Crystal record: GeAs2S2Te2 (R-3m)

This crystal was derived from GeSb2S2Te2 (R-3m; itself made from GeSb2Te4 by substitution) by replacing Sb by As.

The geometry is from rev-vdW-DF2 (VASP, 500 eV cutoff) under symmetry constraints.

Computing times, on virtual CPUs of a shared server
Method | k-points | Work | Runs | Total CPU time
rev-vdW-DF2 (VASP) | 10×10×10 | 4 cells of 7 atoms, relaxed | 35 | 5.5 h
r2SCAN+rVV10 (VASP) | 10×10×10 | 4 cells of 7 atoms, fixed geometry | 7 | 68 min
This crystal was computed as one of a series. A total includes any relaxation, mostly from another method's geometry, and further runs for band edges, spin states, other properties or references, whose cells and meshes can differ.

The formation energy's elemental references include the S8 molecule.

Property | rev-vdW-DF2
Formation energy (eV/atom) | −0.073
Volume per atom (Å³) | 23.06

It has no band gap in rev-vdW-DF2, and the states at the Fermi level are mainly Te p, S p and As p. Local-orbital vdW-DF2 in the program SIESTA disagrees on the volume per atom, giving 27.18 Å³.

The crystal is trigonal, R-3m (No. 166, hexagonal axes), with a = 3.939 Å, c = 36.037 Å. Its sites are S 6c (0, 0, 0.2930); Ge 3a (0, 0, 0); As 6c (0, 0, 0.1395); Te 6c (0, 0, 0.4278).